FeCoC2O6 (P-1)

The starting structure is that of MgCdC2O6 (R-3), with Mg replaced by Fe, and Cd replaced by Co.

Method
VASP relaxed the atoms and the lattice in PBE+U, with PBE PAW potentials (C, O, Fe_pv, Co), a 520 eV cutoff, Gaussian smearing of 0.05 eV, U = 5.3 eV on Fe d, U = 3.32 eV on Co d and 5×4×3 k-points along the computed cell's own vectors. r2SCAN was run once at that geometry, with no U, from the same starting spins. The spins are collinear and spin–orbit coupling is left out, so no moment has an orbital part. An atom's moment is the part within a sphere round it, so the atoms' moments needn't add up to the cell's. In a test, such moments on V to Ni lay typically 0.2 to 0.4 μB from measured ordered moments. In a test, a search of spin orders like the one below ended with antiparallel spins for three in four known antiferromagnets, and with parallel ones for seven in eight ferromagnets.

Computing times, on virtual CPUs of a shared Intel Xeon server
Method | k-points | Work | Runs | Total CPU time
PBE+U (VASP) | 5×4×3 | 1 cell of 20 atoms, relaxed | 13 | 12 h
r2SCAN (VASP) | 5×4×3 | 1 cell of 20 atoms, fixed geometry | 1 | 4 h
A total includes any relaxation, mostly from another method's geometry, and further runs for band edges, spin states, other properties or references, whose cells and meshes can differ.

The relaxed crystal lies within 0.1 Å of the higher symmetry R-3. In a test of crystals so near a higher symmetry, about one in twenty had stopped over 1 meV per atom short of its minimum. The PBE+U formation energy is against the pure elements, each relaxed by the same method but with no U on Fe or Co. It includes the fitted corrections of Wang et al. (2021) that the Materials Project uses: −0.687 eV for each O, −2.256 eV for each Fe and −1.638 eV for each Co. In a test on known compounds, such values lay typically 0.05 eV per atom from measured enthalpies, and over 0.18 in one case of ten. It doesn't show whether the crystal is stable against other compounds.

Structure
The crystal is triclinic (P-1). Its 20-atom cell in extended XYZ format, in Å:
20
Lattice="2.3618 -4.0762 0.0074 -2.3788 -1.3595 -5.1168 4.7518 2.7428 -5.1205" pbc="T T T"
C 2.376 1.377 -6.37
C 2.358 -4.07 -3.86
C -0.008 -2.712 -6.364
C 4.743 0.019 -3.866
O 1.292 -2.701 -6.37
O 1.739 0.248 -6.368
O -0.668 -1.593 -6.369
O 3.443 0.008 -3.86
O 2.995 -2.94 -3.862
O 5.402 -1.1 -3.861
O 3.676 1.389 -6.375
O 1.734 -2.482 -1.246
O 4.079 -1.58 -6.367
O 1.059 -4.082 -3.855
O 3.001 -0.211 -8.984
O 0.656 -1.113 -3.863
Fe 2.376 1.371 -2.56
Fe -0.008 -2.718 -2.555
Co 0 0 0
Co 2.367 -1.346 -5.115

Spin moments in μB, in the same order of atoms:
PBE+U: 0.00 0.00 0.00 0.00 0.03 0.03 −0.01 0.03 0.03 −0.01 −0.03 −0.03 0.01 −0.03 −0.03 0.01 3.76 −3.76 −2.75 2.75
r2SCAN: 0.00 0.00 0.00 0.00 0.05 0.05 0.00 0.05 0.05 0.00 −0.05 −0.05 0.00 −0.05 −0.05 0.00 3.67 −3.67 −2.71 2.71

Results
Property | Method and value
Net spin moment of the 20-atom cell | PBE+U gives 0.00 μB, r2SCAN gives 0.00 μB
Formation energy | PBE+U gives −1.736 eV/atom
Volume | PBE+U gives 9.92 Å³ per atom

In PBE+U the state given has antiparallel spins that cancel, and a gap at the computed k-points. Its spins started with sizes of 5 μB on Fe and 4 μB on Co. The cell was doubled to hold this order. The crystal was first relaxed from a start with parallel spins, and two other patterns of signs were then tried at that geometry. The lower lay 5 meV per atom of Co or Fe below the first state, so it was relaxed in its turn and is the one given. The first had parallel spins, with a net moment of 14.00 μB for this cell. So small a difference leaves the true order open. The relaxation kept the symmetry of the atoms and their starting spins. Any distortions of under 0.02 Å were then averaged out. The crystal started in the space group R-3 and ended in P-1. That change may belong to this one state at 0 K, and need not be seen in a sample.